Relaxed structures: TiTaSi2

In TiTaSi2, every Ta atom was replaced by Nb or Hf. Each began in the structure of TiTaSi2, and the atoms and the lattice relaxed within its symmetry.

TiHfSi2 (Pmmm), unstable to distortion according to a learned potential, relaxed in PBEsol (VASP) (doubtful):
{"group": "Pmmm", "cell": {"a": 3.754, "b": 3.844, "c": 4.305}, "sites": [["Hf", "1c", 0, 0, 0.5], ["Si", "1e", 0, 0.5, 0], ["Si", "1h", 0.5, 0.5, 0.5], ["Ti", "1b", 0.5, 0, 0]]}

TiHfSi2 (Pmm2), held on the lattice of TiTaSi2, relaxed in PBEsol (VASP):
{"group": "Pmm2", "cell": {"a": 3.508, "b": 3.777, "c": 4.483}, "sites": [["Hf", "1a", 0, 0, 0.9687], ["Si", "1b", 0, 0.5, 0.4527], ["Si", "1d", 0.5, 0.5, 0.9105], ["Ti", "1c", 0.5, 0, 0.4652]]}
